Triclinic Zn3CdSn4As6Sb2 from first principles

This crystal was built from Cd2Sn2As3Sb (C2) by replacing 75% of the Cd by Zn in an ordered pattern.

Structure relaxed by r2SCAN in the program VASP. Also run on that structure: the hybrid HSE06 (VASP). Relaxed separately: PBEsol (VASP).

Computing times, on virtual CPUs of a shared AMD EPYC server
Method | k-points | One run
r2SCAN (VASP) | 4×4×3 | 4.5 min on 16 CPUs
PBEsol (VASP) | 4×4×3 | 4.3 min on 6 CPUs
B1WC (VASP) | 2×2×2 | 15 min on 12 CPUs
HSE06 (VASP) | 2×2×2 | 9.4 min on 12 CPUs
One run is the wall time to compute the 16-atom cell from scratch, at fixed geometry with those k-points, plus any analysis of its bands, orbitals and charges, which differs between methods.

Spin-orbit coupling is left out of the properties listed below, though the crystal holds Sb.

The crystal is triclinic (P1). Its primitive cell in POSCAR format:
Zn3CdSn4As6Sb2
1.0
6.7402 -3.0278 0.0393
4.004 3.0147 5.4412
-2.7229 -6.0391 5.4048
As Cd Zn Sn Sb
6 1 3 4 2
Direct
0.6394 0.3483 0.1316
0.1428 0.8578 0.6442
0.6203 0.8742 0.8909
0.1407 0.3741 0.3931
0.1381 0.3579 0.8727
0.6383 0.8765 0.3722
0.765 0.499 0.3673
0.2623 0.9983 0.8686
0.2351 0.5035 0.6382
0.739 0.9974 0.1261
0.7593 0.4948 0.8909
0.2615 0.9965 0.3925
0.2646 0.4797 0.1289
0.7634 0.9817 0.6354
0.6102 0.3797 0.6273
0.1184 0.8823 0.1185

Method | Band gap (eV) | Formation energy (eV/atom) | Volume per atom (Å³)
r2SCAN | 0.04 | −0.190 | 27.57
HSE06 | 0.39 | n/a | n/a
PBEsol | 0.00 | −0.083 | 27.24

The r2SCAN gap is so narrow that the bands may be crossed or inverted. SOGGA11 in the program VASP has no result, as its relaxation didn't settle in 14 steps.

At 0 K, the machine-learned potential PET-MAD-S 1.6+D3(BJ) finds no imaginary vibration at the zone centre. Its r2SCAN energy of mixing from Cd2Sn2As3Sb and Zn2Sn2As3Sb in the C2 structure is +6 meV/atom.